Computed properties of Cs2Au2ZnHgTe4 (C222)

Cs2Au2ZnHgTe4 was modelled from CsAuCdTe2 (Cmme) by replacing Cd by Hg, then replacing 50% of the Hg by Zn in an ordered pattern.

Method
Our DFT code relaxed the cell in r2SCAN, with our DFT code's soft PAW datasets, plane waves to 500 eV, Gaussian smearing of 0.02 eV. That geometry also served for G0W0@PBE (VASP). A copy was also relaxed with PBEsol (our DFT code).

Computing times, on virtual CPUs of a shared AMD EPYC server
Method | k-points | One run
r2SCAN (our DFT code) | 4×4×3 | 94 s on 1 CPU
PBEsol (our DFT code) | 4×4×3 | 48 s on 1 CPU
r2SCAN+D3(BJ)-ATM (our DFT code) | 4×4×3 | 48 s on 1 CPU
TASK (GPAW) | 4×4×3 | not given
HSE06 (VASP) | 2×2×2 | not given
DD-r2SCANH (VASP) | 2×2×2 | not given
G0W0@PBE (VASP) | 2×2×2 | not given
evGW0@PBEsol (VASP) | 2×2×2 | not given
One run is the wall time to compute the 10-atom cell from scratch, at fixed geometry with those k-points, plus any analysis of its bands, orbitals and charges, which differs between methods. One run of DD-r2SCANH (VASP) leaves out the run for its permittivity.

The G0W0@PBE gap is rough, as its basis and k-mesh aren't fully converged. Spin-orbit coupling is left out of the properties listed below, though the crystal holds Hg and Te.

Properties
Property | Method and value
Band gap (eV) | r2SCAN gives 1.29, G0W0@PBE gives 1.81, PBEsol gives 0.86
Formation energy (eV/atom) | r2SCAN gives −0.640, PBEsol gives −0.482
Volume per atom (Å³) | r2SCAN gives 36.82, PBEsol gives 35.01
Bulk modulus (GPa) | PBEsol gives 17

In r2SCAN the gap is indirect; the valence edge is mainly Te p. The self-consistent evGW0@PBEsol in the program VASP gives a band gap of 1.91 eV.

Stability
At 0 K, r2SCAN finds a vibration that is very soft or unstable. Its r2SCAN energy of mixing from CsAuHgTe2 and CsAuZnTe2 in the Cmme structure is +3 meV/atom.

Structure
data_Cs2Au2ZnHgTe4
_symmetry_space_group_name_H-M 'C222'
_symmetry_Int_Tables_number 21
_cell_length_a 7.033
_cell_length_b 14.589
_cell_length_c 7.177
_cell_angle_alpha 90
_cell_angle_beta 90
_cell_angle_gamma 90
loop_
_atom_site_label
_atom_site_fract_x
_atom_site_fract_y
_atom_site_fract_z
Zn1 0 0 0
Hg1 0 0.5 0
Te1 0.2312 0.1061 0.2109
Cs1 0.25 0.25 0.7294
Au1 0.2248 0 0.5